Relaxed structures: BeVMn

Biaxial strain was applied to BeVMn in the (001) plane. Positive strain is tensile. Indices refer to the conventional cell of the ordered crystal (Ama2). On the hexagonal axes of the simpler crystal in which Be and Mn aren't told apart, (001) is of the type {11-20}. The atoms and the rest of the lattice relaxed, so that the only stress is the imposed one.

BeVMn (Ama2), +0.5% biaxial strain in the (001) plane, relaxed in PBEsol (VASP):
{"group": "Ama2", "cell": {"a": 7.311, "b": 7.72, "c": 4.456}, "sites": [["Be", "4a", 0, 0, 0.0111], ["Be", "4b", 0.25, 0.4195, 0.7439], ["Mn", "4b", 0.25, 0.1685, 0.9885], ["Mn", "4b", 0.25, 0.4148, 0.2388], ["V", "8c", 0.058, 0.1656, 0.5089]]}

BeVMn (Ama2), +1% biaxial strain in the (001) plane, relaxed in PBEsol (VASP):
{"group": "Ama2", "cell": {"a": 7.348, "b": 7.758, "c": 4.441}, "sites": [["Be", "4a", 0, 0, 0.0103], ["Be", "4b", 0.25, 0.4194, 0.7441], ["Mn", "4b", 0.25, 0.1682, 0.9883], ["Mn", "4b", 0.25, 0.4144, 0.2389], ["V", "8c", 0.0581, 0.1655, 0.5092]]}

BeVMn (Ama2), +1.5% biaxial strain in the (001) plane, relaxed in PBEsol (VASP):
{"group": "Ama2", "cell": {"a": 7.384, "b": 7.796, "c": 4.425}, "sites": [["Be", "4a", 0, 0, 0.0096], ["Be", "4b", 0.25, 0.4194, 0.7443], ["Mn", "4b", 0.25, 0.168, 0.9881], ["Mn", "4b", 0.25, 0.4141, 0.2391], ["V", "8c", 0.0583, 0.1655, 0.5095]]}

BeVMn (Ama2), +1.5% biaxial strain in the (001) plane, other dimensions held, relaxed in PBEsol (VASP):
{"group": "Ama2", "cell": {"a": 7.384, "b": 7.796, "c": 4.473}, "sites": [["Be", "4a", 0, 0, 0.0095], ["Be", "4b", 0.25, 0.4195, 0.7439], ["Mn", "4b", 0.25, 0.1683, 0.988], ["Mn", "4b", 0.25, 0.4144, 0.2386], ["V", "8c", 0.058, 0.1655, 0.51]]}
